Monoclinic Na2Ga2O2SSe from first principles

The starting structure is a calculated one from the Open Quantum Materials Database.

How was it computed?
We optimised the atoms and lattice with plane-wave r2SCAN in our DFT code, keeping the symmetry. We then ran G0W0@PBE (VASP) on the result. For comparison we relaxed it with PBEsol (our DFT code).

Computing times, on virtual CPUs of a shared Intel Xeon server
Method | k-points | One run
r2SCAN (our DFT code) | 5×7×4 | 3.4 min on 1 CPU
PBEsol (our DFT code) | 5×7×4 | 2.3 min on 1 CPU
mBJ (VASP) | 5×7×4 | not given
TASK (VASP) | 5×7×4 | not given
HISS (our DFT code) | 3×4×2 | 2.2 min on 1 CPU
HSE06 (our DFT code) | 3×4×2 | 2.8 min on 1 CPU
G0W0@PBE (VASP) | 3×4×2 | not given
evGW0@r2SCAN (VASP) | 2×3×2 | not given
One run is the wall time to compute the 8-atom cell from scratch, at fixed geometry with those k-points, plus any analysis of its bands, orbitals and charges, which differs between methods.

The G0W0@PBE gap is rough, as its basis and k-mesh aren't fully converged. The formation energy's elemental references include the S8 molecule.

Where are the atoms?
The crystal is monoclinic (Pm). Its primitive cell in extended XYZ format, in Å:
8
Lattice="5.6471 0 -0.0046 0 3.7344 0 -0.0087 0 7.2513" pbc="T T T"
O 3.329 1.867 4.501
O 0.502 1.867 5.929
Na -0.005 0 7.246
Na 2.889 0 3.093
S 2.878 0 0.074
Ga 5.183 1.867 4.366
Ga 2.363 1.867 6.065
Se 0.102 0 2.97

What does the calculation predict?
Property | r2SCAN | G0W0@PBE | PBEsol
Band gap (eV) | 2.94 | 4.01 | 2.29
Formation energy (eV/atom) | −1.575 | n/a | −1.405
Volume per atom (Å³) | 19.11 | n/a | 19.09
Mean static permittivity | 6.9 | n/a | 7.4
Harmonic-mean electron mass (m_e) | 0.275 | n/a | n/a

In r2SCAN the gap is indirect; the valence edge is mainly Se p and O p. The self-consistent evGW0@r2SCAN in the program VASP gives a band gap of 4.52 eV.

What is known of its stability?
At 0 K, r2SCAN finds no imaginary vibration at the zone centre, though the machine-learned potential MACE-MPA-0 finds almost no stiffness against one strain.